Relaxed structures: BaCaRe2H18

A uniaxial stress strained BaCaRe2H18 along [0001]. Positive strain is tensile. The atoms and the rest of the lattice relaxed, so that the only stress is the imposed one.

BaCaRe2H18 (P-3m1), relaxed in PBE (GPAW):
{"group": "P-3m1", "cell": {"a": 5.046, "c": 9.273}, "sites": [["Ba", "1b", 0, 0, 0.5], ["Ca", "1a", 0, 0, 0], ["H", "6i", 0.0511, 0.5255, 0.363], ["H", "6i", 0.0607, 0.5304, 0.1031], ["H", "6i", 0.1418, 0.2836, 0.2314], ["Re", "2d", "1/3", "2/3", 0.2345]]}

BaCaRe2H18 (P-3m1), +1.2% uniaxial strain along [0001], relaxed in PBE (GPAW):
{"group": "P-3m1", "cell": {"a": 5.028, "c": 9.385}, "sites": [["Ba", "1b", 0, 0, 0.5], ["Ca", "1a", 0, 0, 0], ["H", "6i", 0.0501, 0.5251, 0.3613], ["H", "6i", 0.0594, 0.5297, 0.1043], ["H", "6i", 0.1412, 0.2824, 0.2314], ["Re", "2d", "1/3", "2/3", 0.2341]]}

BaCaRe2H18 (P-3m1), +2.4% uniaxial strain along [0001], relaxed in PBE (GPAW):
{"group": "P-3m1", "cell": {"a": 5.01, "c": 9.496}, "sites": [["Ba", "1b", 0, 0, 0.5], ["Ca", "1a", 0, 0, 0], ["H", "6i", 0.0492, 0.5246, 0.3599], ["H", "6i", 0.058, 0.529, 0.1056], ["H", "6i", 0.1406, 0.2812, 0.2315], ["Re", "2d", "1/3", "2/3", 0.234]]}

BaCaRe2H18 (P-3m1), +3.6% uniaxial strain along [0001], relaxed in PBE (GPAW):
{"group": "P-3m1", "cell": {"a": 4.995, "c": 9.607}, "sites": [["Ba", "1b", 0, 0, 0.5], ["Ca", "1a", 0, 0, 0], ["H", "6i", 0.0484, 0.5242, 0.3584], ["H", "6i", 0.0569, 0.5284, 0.1068], ["H", "6i", 0.1401, 0.2802, 0.2315], ["Re", "2d", "1/3", "2/3", 0.2338]]}

BaCaRe2H18 (P-3m1), +3.6% uniaxial strain along [0001], other dimensions held, relaxed in PBE (GPAW):
{"group": "P-3m1", "cell": {"a": 5.046, "c": 9.607}, "sites": [["Ba", "1b", 0, 0, 0.5], ["Ca", "1a", 0, 0, 0], ["H", "6i", 0.0513, 0.5257, 0.3586], ["H", "6i", 0.0598, 0.5299, 0.1068], ["H", "6i", 0.1418, 0.2835, 0.2315], ["Re", "2d", "1/3", "2/3", 0.2339]]}
